Relaxed structures from a DFT study of Hf on Ge's site in GeSe (Pnma)

They can include metastable forms and reference structures, such as a clean host or a free molecule. Learned potentials proposed many of the starting structures, and made any amorphous part.

A periodic cell (Ge23HfSe24, charge +2), relaxed in r2SCAN+rVV10:
48
Lattice="0 -3.7969 -9.0978 0 -11.3908 0 -10.9665 0 -4.5489" pbc="T T T"
Se -9.501 -12.34 -11.699
Se -9.502 -4.68 -11.632
Se -9.289 -8.509 -11.465
Ge -7.036 -12.332 -10.89
Ge -6.843 -8.465 -10.804
Ge -7.04 -4.597 -10.812
Ge -1.388 -12.305 -9.555
Ge -1.349 -4.858 -9.536
Ge -1.352 -8.611 -9.428
Se -7.27 -10.423 -9.192
Se -7.213 -6.534 -9.132
Se -7.435 -2.722 -9.13
Se -3.792 -12.422 -9.031
Se -3.874 -8.622 -9.018
Se -3.756 -4.809 -9.026
Ge -9.687 -10.384 -8.496
Ge -9.682 -6.566 -8.506
Ge -9.881 -2.802 -8.365
Ge -4.167 -10.531 -7.326
Ge -4.161 -6.732 -7.338
Ge -4.008 -2.926 -7.343
Se -1.636 -10.439 -6.859
Se -1.431 -2.869 -6.933
Se -1.64 -6.706 -6.839
Se -9.288 -4.718 -6.824
Se -9.348 -12.191 -6.688
Se -9.367 -8.557 -6.736
Ge -6.765 -4.647 -6.272
Ge -6.829 -12.217 -6.18
Ge -6.837 -8.521 -6.193
Ge -1.005 -12.301 -5.266
Ge -1.236 -8.582 -5.157
Ge -1.021 -4.831 -5.248
Se -7.481 -10.382 -4.573
Se -7.067 -6.559 -4.588
Se -7.111 -2.783 -4.55
Se -3.533 -12.422 -4.534
Se -3.71 -8.648 -4.475
Se -3.515 -4.798 -4.473
Hf -10.212 -10.443 -4.406
Ge -9.574 -6.512 -4.143
Ge -9.6 -2.894 -4.101
Ge -4.033 -10.576 -2.863
Ge -4.084 -6.692 -2.855
Ge -4.016 -2.898 -2.868
Se -1.481 -10.485 -2.075
Se -1.614 -6.688 -2.103
Se -1.561 -2.906 -2.069

A periodic cell (Ge23HfSe24), relaxed in r2SCAN+rVV10:
48
Lattice="0 -3.7969 -9.0978 0 -11.3908 0 -10.9665 0 -4.5489" pbc="T T T"
Hf -10.106 -14.255 -13.183
Se -9.42 -12.277 -11.576
Se -9.452 -4.762 -11.481
Se -9.24 -8.511 -11.421
Ge -6.953 -12.354 -10.832
Ge -6.799 -8.475 -10.755
Ge -6.97 -4.627 -10.701
Ge -1.297 -8.618 -9.632
Se -3.661 -12.473 -9.065
Se -7.219 -10.424 -9.143
Se -3.773 -8.599 -9.051
Se -3.638 -4.763 -9.083
Se -7.434 -2.735 -9.092
Se -7.158 -6.572 -9.035
Ge -9.691 -10.388 -8.527
Ge -9.672 -6.601 -8.513
Ge -10.008 -2.794 -8.32
Ge -4.076 -10.54 -7.408
Ge -4.015 -6.676 -7.374
Ge -4.016 -2.929 -7.393
Se -1.606 -10.463 -6.807
Se -9.38 -8.566 -6.769
Se -1.542 -6.701 -6.822
Se -9.352 -4.728 -6.821
Se -1.442 -2.893 -6.828
Se -9.415 -12.144 -6.674
Ge -6.819 -4.635 -6.304
Ge -6.871 -12.226 -6.224
Ge -6.843 -8.524 -6.243
Ge -1.265 -12.3 -5.111
Ge -1.336 -8.598 -5.069
Ge -1.112 -4.83 -5.124
Se -3.792 -12.504 -4.698
Se -7.388 -10.389 -4.567
Se -3.874 -8.564 -4.648
Se -7.086 -6.565 -4.627
Se -3.624 -4.824 -4.558
Se -7.172 -2.772 -4.584
Ge -9.588 -6.546 -4.073
Ge -9.664 -2.864 -4.025
Ge -4.264 -10.551 -3.058
Ge -4.116 -6.712 -2.899
Ge -4.019 -2.936 -2.916
Se -1.791 -10.486 -2.483
Se -1.644 -6.768 -2.181
Se -1.551 -2.855 -2.173
Ge -1.238 -8.843 -0.623
Ge -1.228 -0.671 -0.576

A periodic cell (Ge23HfSe24, charge +1, atomic moments summing to 0.6 μB), relaxed in r2SCAN+rVV10:
48
Lattice="0 -3.7969 -9.0978 0 -11.3908 0 -10.9665 0 -4.5489" pbc="T T T"
Se -9.475 -12.258 -11.658
Se -9.462 -4.667 -11.623
Se -9.294 -8.496 -11.417
Ge -7.01 -12.285 -10.848
Ge -6.979 -4.627 -10.821
Ge -6.829 -8.479 -10.748
Ge -1.416 -12.362 -9.608
Ge -1.352 -4.864 -9.528
Ge -1.385 -8.622 -9.427
Se -7.475 -2.748 -9.197
Se -7.288 -10.413 -9.106
Se -3.921 -8.667 -9.078
Se -7.188 -6.543 -9.105
Se -3.81 -12.482 -9.004
Se -3.781 -4.833 -9.039
Ge -9.67 -6.576 -8.497
Ge -9.98 -2.872 -8.492
Ge -9.708 -10.398 -8.393
Ge -4.19 -10.556 -7.351
Ge -4.138 -6.783 -7.364
Ge -3.98 -3.003 -7.298
Se -1.665 -10.452 -6.887
Se -1.649 -6.758 -6.932
Se -9.33 -4.69 -6.867
Se -1.382 -2.869 -6.945
Se -9.368 -8.514 -6.696
Se -9.455 -12.082 -6.48
Ge -6.799 -4.606 -6.324
Ge -6.821 -8.494 -6.158
Ge -6.931 -12.151 -6.131
Ge -1.002 -12.298 -5.291
Ge -0.725 -4.767 -5.271
Ge -1.291 -8.562 -5.205
Se -3.535 -12.468 -4.567
Se -7.066 -6.503 -4.61
Se -7.136 -2.775 -4.555
Se -7.423 -10.308 -4.455
Se -3.756 -8.652 -4.522
Se -3.354 -4.8 -4.484
Hf -10.151 -10.39 -4.378
Ge -9.575 -6.469 -4.115
Ge -9.621 -2.904 -4.071
Ge -4.059 -10.609 -2.924
Ge -4.069 -6.659 -2.9
Ge -3.993 -2.958 -2.898
Se -1.564 -10.519 -2.122
Se -1.618 -6.729 -2.137
Se -1.553 -2.916 -2.071

A periodic cell (Ge23HfSe24, charge +1, atomic moments summing to 0.6 μB), relaxed in r2SCAN+rVV10:
48
Lattice="0 -3.7969 -9.0978 0 -11.3908 0 -10.9665 0 -4.5489" pbc="T T T"
Hf -10.114 -14.237 -13.268
Se -9.435 -12.286 -11.614
Se -9.467 -4.743 -11.531
Se -9.264 -8.507 -11.437
Ge -6.987 -12.329 -10.833
Ge -6.821 -8.475 -10.766
Ge -7 -4.625 -10.722
Ge -1.34 -8.606 -9.493
Se -7.247 -10.41 -9.143
Se -7.179 -6.57 -9.058
Se -7.434 -2.729 -9.094
Se -3.748 -12.451 -9.013
Se -3.833 -8.6 -9.022
Se -3.706 -4.783 -9.046
Ge -9.694 -10.383 -8.499
Ge -9.669 -6.592 -8.499
Ge -9.941 -2.787 -8.341
Ge -4.13 -10.526 -7.353
Ge -4.078 -6.692 -7.333
Ge -4.017 -2.944 -7.344
Se -1.43 -2.861 -6.856
Se -1.632 -10.46 -6.824
Se -1.578 -6.705 -6.83
Se -9.331 -4.722 -6.82
Se -9.382 -12.171 -6.683
Se -9.394 -8.561 -6.736
Ge -6.802 -4.635 -6.291
Ge -6.846 -12.225 -6.218
Ge -6.853 -8.525 -6.226
Ge -1.187 -12.304 -5.152
Ge -1.013 -4.823 -5.2
Ge -1.311 -8.592 -5.107
Se -3.716 -12.476 -4.64
Se -7.399 -10.397 -4.565
Se -3.828 -8.566 -4.607
Se -7.074 -6.563 -4.614
Se -7.135 -2.77 -4.57
Se -3.527 -4.803 -4.474
Ge -9.568 -6.526 -4.096
Ge -9.619 -2.881 -4.055
Ge -4.269 -10.54 -3.025
Ge -4.105 -6.702 -2.871
Ge -4.031 -2.906 -2.881
Se -1.813 -10.477 -2.382
Se -1.629 -6.728 -2.123
Se -1.557 -2.845 -2.095
Ge -1.35 -8.73 -0.624
Ge -1.319 -0.809 -0.608

A periodic cell (Ge23HfSe24), relaxed in r2SCAN+rVV10:
48
Lattice="0 -3.7969 -9.0978 0 -11.3908 0 -10.9665 0 -4.5489" pbc="T T T"
Hf -10.055 -14.348 -13.144
Ge -9.684 -6.732 -13.073
Se -9.39 -12.326 -11.55
Se -9.217 -8.588 -11.394
Se -9.422 -4.824 -11.426
Ge -6.929 -12.405 -10.784
Ge -6.771 -8.523 -10.734
Ge -6.936 -4.655 -10.681
Ge -1.212 -4.448 -9.596
Se -3.588 -12.465 -9.059
Se -7.173 -10.471 -9.104
Se -3.737 -8.603 -9.022
Se -7.119 -6.603 -9.028
Se -3.611 -4.758 -9.039
Se -7.42 -2.779 -9.049
Ge -9.643 -10.423 -8.5
Ge -9.624 -6.636 -8.511
Ge -10.027 -2.826 -8.255
Ge -4.004 -10.549 -7.389
Ge -3.98 -2.898 -7.356
Ge -3.968 -6.692 -7.339
Se -1.552 -10.471 -6.75
Se -9.302 -8.575 -6.777
Se -9.328 -4.776 -6.786
Se -1.441 -2.928 -6.753
Se -1.519 -6.683 -6.741
Se -9.376 -12.16 -6.614
Ge -6.798 -4.655 -6.264
Ge -6.835 -12.289 -6.162
Ge -6.77 -8.546 -6.212
Ge -1.224 -12.333 -5.081
Ge -1.333 -8.588 -5.001
Ge -1.192 -4.837 -4.979
Se -3.765 -12.457 -4.637
Se -3.867 -8.565 -4.62
Se -7.059 -6.597 -4.594
Se -3.704 -4.796 -4.555
Se -7.343 -10.415 -4.532
Se -7.163 -2.828 -4.521
Ge -9.566 -6.596 -4.077
Ge -4.209 -10.517 -2.979
Ge -4.124 -6.693 -2.876
Ge -4.022 -2.908 -2.888
Se -1.721 -10.495 -2.453
Se -1.655 -6.726 -2.251
Se -1.55 -2.847 -2.147
Ge -1.149 -8.867 -0.605
Ge -1.276 -4.837 -0.571

A periodic cell (Ge47HfSe48, charge +2), relaxed in r2SCAN+rVV10:
96
Lattice="-10.9665 0 9.0978 10.9665 0 9.0978 0 11.3908 9.0978" pbc="T T T"
Se -1.426 0.963 2.209
Ge -1.224 2.919 3.951
Se 3.828 0.967 4.378
Ge 1.352 0.966 5.056
Ge 1.353 4.728 5.075
Ge -4.063 0.965 6.221
Se -1.587 0.964 6.836
Se 1.642 2.836 6.768
Se 1.648 6.601 6.812
Se -1.586 4.759 6.861
Ge 4.129 2.841 7.359
Ge -1.343 2.846 8.549
Ge -1.321 6.617 8.608
Se 3.893 0.967 9.082
Se -3.863 2.849 9.136
Se 3.885 4.718 9.069
Se -3.83 6.642 9.133
Se -7.284 0.965 9.167
Se 7.2 2.865 9.166
Hf -9.996 0.962 9.302
Ge 1.372 8.423 9.581
Ge 1.391 0.97 9.677
Ge 1.38 4.705 9.673
Ge -4.134 4.745 10.834
Ge -4.104 0.969 10.852
Ge 6.989 0.967 10.868
Ge 6.87 4.802 10.854
Ge -4.099 8.521 10.857
Se -9.448 2.85 11.114
Se 1.52 10.473 11.117
Se -1.612 0.965 11.415
Se 1.645 2.844 11.393
Se -1.625 4.732 11.407
Se 1.635 6.607 11.367
Se -1.588 8.505 11.385
Ge -6.918 2.85 11.777
Ge 4.05 10.473 11.777
Ge 4.125 2.866 12.018
Ge 4.121 6.623 11.986
Ge -6.85 6.706 11.987
Ge -1.224 10.4 13.049
Ge -1.356 2.85 13.115
Ge -1.314 6.617 13.094
Se -7.139 4.715 13.548
Se 7.22 2.859 13.624
Se 3.832 8.609 13.552
Se -3.748 10.462 13.625
Se 3.875 0.969 13.725
Se -3.858 2.869 13.69
Se 3.8 4.733 13.739
Se -3.809 6.638 13.718
Se 7.156 6.688 13.716
Se -7.166 8.595 13.741
Ge 1.355 8.597 14.176
Ge 1.392 0.969 14.32
Ge 1.292 4.796 14.324
Ge -4.205 0.966 15.344
Ge -4.091 4.744 15.418
Ge 6.897 4.74 15.358
Ge -4.067 8.582 15.362
Ge 6.874 8.582 15.413
Se -1.64 0.961 15.938
Se 1.65 6.727 15.911
Se 1.647 10.489 15.867
Se -1.548 4.735 16.033
Se -1.584 8.561 15.962
Se 9.418 8.584 16.029
Se 1.634 2.775 16.133
Ge -6.802 6.608 16.465
Ge 4.17 6.717 16.468
Ge 4.134 10.484 16.46
Ge 4.198 2.863 16.606
Ge -6.77 10.462 16.6
Ge -1.36 2.826 17.636
Ge 9.603 10.487 17.638
Ge -1.321 6.702 17.71
Ge -1.344 10.474 17.65
Se 3.892 4.846 18.205
Se -3.828 6.683 18.232
Se -7.081 8.483 18.201
Se 3.885 8.608 18.17
Se -3.864 10.479 18.235
Se 7.195 10.457 18.266
Ge 1.375 4.905 18.682
Ge 1.381 8.625 18.771
Ge -4.133 8.58 19.931
Se -1.588 4.814 20.483
Se 1.63 6.724 20.468
Se -1.627 8.589 20.505
Se 1.643 10.487 20.491
Ge 4.123 10.463 21.117
Ge -1.317 6.705 22.192
Ge -1.356 10.47 22.215
Se -3.861 10.455 22.785
Ge 1.294 8.533 23.42
Se 1.631 10.55 25.228

A periodic cell (Ge47HfSe48, charge +1, atomic moments summing to 0.6 μB), relaxed in r2SCAN+rVV10:
96
Lattice="-10.9665 0 9.0978 10.9665 0 9.0978 0 11.3908 9.0978" pbc="T T T"
Se -1.445 0.954 2.279
Ge -1.279 2.921 3.999
Se 3.804 0.962 4.409
Ge 1.324 0.96 5.072
Ge 1.327 4.751 5.085
Ge -4.109 0.956 6.24
Se -1.628 0.951 6.847
Se 1.615 2.841 6.774
Se 1.617 6.624 6.813
Se -1.616 4.76 6.852
Ge 4.114 2.846 7.341
Ge -1.381 2.851 8.553
Ge -1.344 6.662 8.567
Se 3.886 0.959 9.061
Se -3.901 2.848 9.116
Se 7.207 2.811 9.129
Se 3.869 4.72 9.058
Se -3.853 6.672 9.097
Se -7.361 0.959 9.174
Hf -10.085 0.962 9.546
Ge 1.383 0.96 9.645
Ge 1.319 8.432 9.629
Ge 1.364 4.709 9.655
Ge -4.131 0.954 10.831
Ge 6.958 0.954 10.836
Ge 6.855 4.737 10.811
Ge -4.159 4.766 10.801
Ge -4.106 8.556 10.818
Se -9.465 2.909 11.221
Se 1.504 10.403 11.222
Se -1.636 0.95 11.371
Se 1.625 2.836 11.361
Se -1.652 4.752 11.364
Se 1.609 6.581 11.375
Se -1.61 8.508 11.388
Ge -6.932 2.864 11.814
Ge 4.038 10.456 11.812
Ge 4.108 2.853 11.986
Ge 4.103 6.605 11.967
Ge -6.866 6.706 11.975
Ge -1.403 2.849 13.071
Ge -1.339 6.611 13.089
Ge -1.28 10.376 13.097
Se -3.925 2.888 13.584
Se 7.17 2.851 13.64
Se -7.153 4.741 13.577
Se 3.815 8.568 13.569
Se -3.798 10.45 13.64
Se 3.836 0.961 13.691
Se 3.806 4.716 13.713
Se -3.843 6.629 13.689
Se 7.119 6.666 13.691
Se -7.165 8.594 13.716
Ge 1.334 8.557 14.187
Ge 1.339 0.965 14.273
Ge 1.29 4.742 14.299
Ge -4.321 0.952 15.208
Ge -4.109 4.723 15.373
Ge 6.859 4.743 15.363
Ge -4.104 8.552 15.358
Ge 6.85 8.575 15.37
Se -1.787 0.952 15.769
Se 1.625 6.681 15.909
Se 1.617 10.471 15.87
Se -1.568 4.675 15.979
Se -1.616 8.534 15.954
Se 9.392 8.618 15.981
Se 1.592 2.781 16.064
Ge 4.115 10.462 16.442
Ge -6.835 6.631 16.462
Ge 4.138 6.682 16.466
Ge 4.132 2.832 16.598
Ge -6.841 10.479 16.593
Ge -1.331 2.683 17.536
Ge 9.635 10.611 17.538
Ge -1.351 6.632 17.668
Ge -1.388 10.442 17.655
Se 3.84 4.815 18.198
Se -3.86 6.625 18.191
Se -7.129 8.494 18.196
Se 3.877 8.589 18.163
Se -3.907 10.451 18.212
Se 7.207 10.484 18.233
Ge 1.32 4.881 18.727
Ge 1.37 8.606 18.746
Ge -4.167 8.529 19.894
Se -1.617 4.788 20.487
Se 1.61 6.736 20.47
Se -1.66 8.542 20.459
Se 1.625 10.474 20.459
Ge 4.107 10.458 21.089
Ge -1.345 6.686 22.185
Ge -1.407 10.443 22.169
Se -3.929 10.411 22.678
Ge 1.282 8.569 23.402
Se 1.586 10.536 25.161

A periodic cell (Ge23HfSe24), relaxed in r2SCAN+rVV10:
48
Lattice="0 -3.7969 -9.0978 0 -11.3908 0 -10.9665 0 -4.5489" pbc="T T T"
Hf -10.03 -14.388 -13.133
Ge -9.674 -6.761 -13.074
Se -9.373 -12.359 -11.545
Se -9.202 -8.617 -11.403
Se -9.398 -4.849 -11.413
Ge -6.903 -12.411 -10.8
Ge -6.746 -8.545 -10.764
Ge -6.901 -4.664 -10.718
Ge -1.206 -4.451 -9.595
Se -3.529 -12.469 -9.062
Se -7.135 -10.485 -9.115
Se -7.074 -6.613 -9.065
Se -7.367 -2.79 -9.061
Se -3.708 -8.607 -9.026
Se -3.595 -4.757 -9.037
Ge -9.576 -6.639 -8.555
Ge -9.603 -10.436 -8.524
Ge -9.943 -2.827 -8.286
Ge -3.967 -10.558 -7.395
Ge -3.938 -2.892 -7.352
Ge -3.945 -6.702 -7.343
Se -9.265 -8.566 -6.831
Se -9.286 -4.788 -6.81
Se -1.525 -10.473 -6.745
Se -1.512 -6.681 -6.709
Se -1.421 -2.95 -6.737
Se -9.338 -12.178 -6.632
Ge -6.763 -4.675 -6.256
Ge -6.808 -12.31 -6.155
Ge -6.749 -8.554 -6.223
Ge -1.202 -12.35 -5.086
Ge -1.332 -8.592 -4.986
Ge -1.225 -4.859 -4.909
Se -3.745 -12.449 -4.621
Se -3.858 -8.567 -4.615
Se -7.059 -6.618 -4.598
Se -3.738 -4.788 -4.557
Se -7.337 -10.425 -4.545
Se -7.154 -2.849 -4.515
Ge -9.569 -6.628 -4.083
Ge -4.166 -10.511 -2.96
Ge -4.109 -6.691 -2.868
Ge -4.01 -2.901 -2.874
Se -1.674 -10.499 -2.46
Se -1.639 -6.705 -2.303
Se -1.536 -2.84 -2.156
Ge -1.089 -8.892 -0.604
Ge -1.256 -4.841 -0.605

A periodic cell (Ge47HfSe48), relaxed in r2SCAN+rVV10:
96
Lattice="-10.9665 0 9.0978 10.9665 0 9.0978 0 11.3908 9.0978" pbc="T T T"
Se -1.466 0.929 2.367
Ge -1.294 2.91 4.056
Se 3.815 0.938 4.432
Ge 1.334 0.93 5.081
Ge 1.298 4.734 5.114
Ge -4.116 0.937 6.28
Se 1.603 2.811 6.79
Se -1.629 0.934 6.87
Se -1.626 4.736 6.852
Se 1.587 6.595 6.867
Ge 4.117 2.823 7.337
Ge -1.353 6.68 8.523
Ge -1.402 2.844 8.576
Se 3.893 0.928 9.053
Se 7.282 2.745 9.104
Se -3.917 2.839 9.127
Se 3.882 4.693 9.063
Se -3.859 6.676 9.101
Se -7.389 0.972 9.2
Ge 1.388 0.918 9.636
Ge 1.295 8.404 9.637
Hf -10.114 0.885 9.694
Ge 1.369 4.666 9.653
Ge -4.133 0.93 10.841
Ge 6.931 0.939 10.822
Ge 6.892 4.666 10.782
Ge -4.139 4.776 10.821
Ge -4.071 8.579 10.81
Se -9.475 2.885 11.304
Se 1.518 10.331 11.293
Se -1.634 0.919 11.361
Se 1.616 2.788 11.366
Se -1.642 4.748 11.378
Se 1.602 6.536 11.371
Se -1.599 8.524 11.408
Ge -6.93 2.856 11.839
Ge 4.076 10.418 11.846
Ge 4.107 2.809 11.984
Ge 4.1 6.569 11.95
Ge -6.906 6.708 12.005
Ge -1.424 2.833 13.081
Ge -1.408 6.598 13.142
Ge -1.311 10.348 13.167
Se -3.94 2.864 13.57
Se -7.176 4.739 13.603
Se 7.093 6.612 13.649
Se -3.922 6.654 13.625
Se 3.83 8.527 13.585
Se 3.834 0.918 13.699
Se 7.148 2.822 13.665
Se 3.822 4.688 13.7
Se -7.236 8.58 13.75
Se -3.835 10.443 13.655
Ge 1.331 8.524 14.184
Ge 1.325 0.943 14.268
Ge 1.283 4.734 14.259
Ge -4.249 0.939 15.227
Ge -4.082 4.741 15.346
Ge -4.147 8.533 15.347
Ge 6.843 4.73 15.366
Ge 6.884 8.518 15.356
Se -1.697 0.932 15.686
Se -1.601 4.715 15.845
Se 1.611 6.653 15.913
Se -1.643 8.529 15.928
Se 9.377 8.568 15.923
Se 1.609 10.434 15.88
Se 1.569 2.799 16.005
Ge 4.118 10.428 16.429
Ge -6.84 6.627 16.474
Ge 4.133 6.635 16.468
Ge 4.096 2.815 16.594
Ge -6.873 10.484 16.624
Ge -1.206 2.506 17.586
Ge -1.358 6.565 17.565
Ge 9.72 10.766 17.6
Ge -1.428 10.402 17.667
Se 3.818 4.78 18.213
Se -3.869 6.57 18.172
Se -7.132 8.489 18.218
Se 3.887 8.553 18.153
Se -3.938 10.411 18.217
Se 7.263 10.507 18.214
Ge 1.375 8.585 18.729
Ge 1.271 4.836 18.753
Ge -4.171 8.459 19.89
Se -1.67 8.516 20.443
Se -1.596 4.744 20.498
Se 1.577 6.725 20.47
Se 1.619 10.439 20.455
Ge 4.102 10.403 21.109
Ge -1.365 6.674 22.187
Ge -1.431 10.404 22.169
Se -3.944 10.386 22.68
Ge 1.166 8.552 23.488
Se 1.544 10.555 25.225

A periodic cell (Ge23HfSe24, charge +1, atomic moments summing to 0.6 μB), relaxed in r2SCAN+rVV10:
48
Lattice="0 -3.7969 -9.0978 0 -11.3908 0 -10.9665 0 -4.5489" pbc="T T T"
Se -9.458 -12.237 -11.651
Se -9.455 -4.7 -11.629
Se -9.318 -8.489 -11.436
Ge -7.011 -12.299 -10.868
Ge -6.854 -8.492 -10.769
Ge -6.96 -4.647 -10.795
Ge -1.432 -12.408 -9.639
Ge -1.382 -4.784 -9.609
Ge -1.415 -8.614 -9.421
Se -7.496 -2.758 -9.197
Se -7.318 -10.421 -9.135
Se -3.938 -8.666 -9.074
Se -7.196 -6.566 -9.094
Se -3.823 -12.505 -9.003
Se -3.786 -4.827 -9.043
Ge -9.655 -6.591 -8.46
Ge -9.98 -2.868 -8.478
Ge -9.741 -10.38 -8.41
Ge -4.193 -10.562 -7.356
Ge -4.136 -6.763 -7.369
Ge -3.961 -3.018 -7.273
Se -1.669 -10.488 -6.892
Se -1.642 -6.768 -6.926
Se -1.367 -2.87 -6.934
Se -9.304 -4.692 -6.846
Se -9.361 -8.516 -6.67
Se -9.458 -12.028 -6.473
Ge -6.776 -4.596 -6.306
Ge -6.796 -8.478 -6.152
Ge -6.925 -12.149 -6.131
Ge -0.648 -4.767 -5.308
Ge -1.085 -12.309 -5.243
Ge -1.312 -8.579 -5.204
Se -3.594 -12.484 -4.606
Se -3.787 -8.627 -4.558
Se -7.069 -6.492 -4.591
Se -7.147 -2.759 -4.551
Se -3.333 -4.801 -4.49
Se -7.346 -10.312 -4.436
Hf -10.082 -10.378 -4.311
Ge -9.591 -6.458 -4.141
Ge -9.645 -2.927 -4.106
Ge -4.128 -10.595 -2.949
Ge -4.066 -6.651 -2.911
Ge -3.986 -2.966 -2.91
Se -1.682 -10.513 -2.237
Se -1.626 -6.727 -2.127
Se -1.556 -2.906 -2.077

A periodic cell (Ge23HfSe24, charge +2), relaxed in HSE06:
48
Lattice="0 -3.7969 -9.0978 0 -11.3908 0 -10.9665 0 -4.5489" pbc="T T T"
Se -9.509 -12.327 -11.69
Se -9.519 -4.691 -11.616
Se -9.312 -8.511 -11.466
Ge -7.065 -12.322 -10.889
Ge -6.867 -8.473 -10.806
Ge -7.064 -4.61 -10.804
Ge -1.387 -12.305 -9.567
Ge -1.339 -4.859 -9.555
Ge -1.357 -8.602 -9.438
Se -7.299 -10.423 -9.186
Se -7.226 -6.551 -9.125
Se -7.465 -2.727 -9.136
Se -3.77 -12.422 -9.02
Se -3.866 -8.609 -9.026
Se -3.728 -4.803 -9.029
Ge -9.7 -10.374 -8.475
Ge -9.677 -6.572 -8.491
Ge -9.88 -2.805 -8.352
Ge -4.145 -10.513 -7.328
Ge -4.146 -6.72 -7.348
Ge -3.977 -2.931 -7.328
Se -1.628 -10.446 -6.875
Se -1.633 -6.707 -6.853
Se -1.431 -2.872 -6.944
Se -9.287 -4.718 -6.803
Se -9.346 -12.189 -6.671
Se -9.361 -8.549 -6.71
Ge -6.773 -4.651 -6.253
Ge -6.836 -12.232 -6.168
Ge -6.84 -8.521 -6.184
Ge -1.026 -12.31 -5.274
Ge -1.035 -4.82 -5.259
Ge -1.241 -8.58 -5.161
Se -3.516 -12.428 -4.553
Se -7.459 -10.391 -4.556
Se -7.083 -6.566 -4.577
Se -3.7 -8.641 -4.493
Se -3.502 -4.788 -4.494
Se -7.137 -2.787 -4.536
Hf -10.189 -10.436 -4.406
Ge -9.584 -6.513 -4.147
Ge -9.623 -2.899 -4.096
Ge -3.999 -10.58 -2.875
Ge -4.064 -6.687 -2.868
Ge -3.994 -2.902 -2.876
Se -1.483 -10.487 -2.109
Se -1.606 -6.681 -2.104
Se -1.547 -2.905 -2.078

A periodic cell (Ge23HfSe24, charge +1, net moment 1 μB), relaxed in HSE06:
48
Lattice="0 -3.7969 -9.0978 0 -11.3908 0 -10.9665 0 -4.5489" pbc="T T T"
Hf -10.109 -14.231 -13.283
Se -9.447 -12.269 -11.588
Se -9.478 -4.755 -11.504
Se -9.272 -8.508 -11.425
Ge -7.006 -12.323 -10.837
Ge -6.829 -8.466 -10.764
Ge -7.022 -4.633 -10.727
Ge -1.323 -8.6 -9.496
Se -7.257 -10.407 -9.146
Se -3.675 -4.785 -9.05
Se -7.437 -2.733 -9.099
Se -3.736 -12.45 -9.018
Se -3.812 -8.596 -9.023
Se -7.181 -6.57 -9.048
Ge -9.693 -10.376 -8.508
Ge -9.657 -6.594 -8.49
Ge -9.89 -2.785 -8.342
Ge -4.11 -10.519 -7.357
Ge -4.064 -6.696 -7.341
Ge -3.991 -2.946 -7.342
Se -1.439 -2.868 -6.86
Se -1.626 -10.453 -6.827
Se -1.578 -6.703 -6.835
Se -9.325 -4.719 -6.8
Se -9.368 -12.17 -6.698
Se -9.377 -8.554 -6.738
Ge -6.818 -4.644 -6.271
Ge -6.85 -12.24 -6.204
Ge -6.853 -8.52 -6.212
Ge -1.204 -12.301 -5.163
Ge -1.048 -4.82 -5.209
Ge -1.326 -8.585 -5.107
Se -3.716 -12.477 -4.661
Se -7.399 -10.4 -4.56
Se -3.831 -8.565 -4.612
Se -7.101 -6.565 -4.598
Se -7.176 -2.78 -4.562
Se -3.527 -4.799 -4.483
Ge -9.582 -6.529 -4.082
Ge -9.645 -2.88 -4.037
Ge -4.252 -10.547 -3.035
Ge -4.099 -6.696 -2.875
Ge -4.013 -2.905 -2.884
Se -1.804 -10.487 -2.399
Se -1.625 -6.735 -2.118
Se -1.546 -2.843 -2.103
Ge -1.366 -8.727 -0.64
Ge -1.319 -0.821 -0.624

A periodic cell (Ge23HfSe24), relaxed in HSE06:
48
Lattice="0 -3.7969 -9.0978 0 -11.3908 0 -10.9665 0 -4.5489" pbc="T T T"
Hf -10.114 -14.256 -13.187
Ge -9.697 -6.665 -13.112
Se -9.434 -12.267 -11.552
Se -9.464 -4.775 -11.453
Se -9.247 -8.515 -11.413
Ge -6.978 -12.348 -10.823
Ge -6.808 -8.467 -10.75
Ge -6.995 -4.632 -10.697
Se -3.638 -12.476 -9.078
Se -7.228 -10.42 -9.138
Se -3.757 -8.597 -9.056
Se -3.607 -4.764 -9.088
Se -7.44 -2.738 -9.084
Se -7.163 -6.572 -9.024
Ge -9.692 -10.377 -8.539
Ge -9.662 -6.609 -8.508
Ge -9.969 -2.784 -8.31
Ge -4.049 -10.541 -7.42
Ge -3.992 -6.678 -7.384
Ge -3.995 -2.931 -7.396
Se -1.596 -10.461 -6.813
Se -9.368 -8.56 -6.777
Se -1.533 -6.694 -6.817
Se -9.358 -4.733 -6.802
Se -1.452 -2.901 -6.823
Se -9.409 -12.142 -6.689
Ge -6.845 -4.641 -6.277
Ge -6.884 -12.242 -6.208
Ge -6.848 -8.521 -6.234
Ge -1.268 -12.301 -5.122
Ge -1.355 -8.594 -5.072
Ge -1.144 -4.825 -5.114
Se -3.779 -12.49 -4.71
Se -3.877 -8.565 -4.655
Se -7.402 -10.394 -4.558
Se -7.11 -6.574 -4.612
Se -3.634 -4.819 -4.585
Se -7.211 -2.779 -4.567
Ge -9.605 -6.549 -4.067
Ge -4.227 -10.548 -3.059
Ge -4.105 -6.699 -2.913
Ge -3.993 -2.934 -2.93
Se -1.755 -10.496 -2.494
Se -1.644 -6.768 -2.205
Se -1.542 -2.854 -2.191
Ge -1.236 -8.839 -0.634
Ge -1.294 -4.82 -0.563
Ge -1.217 -0.673 -0.57
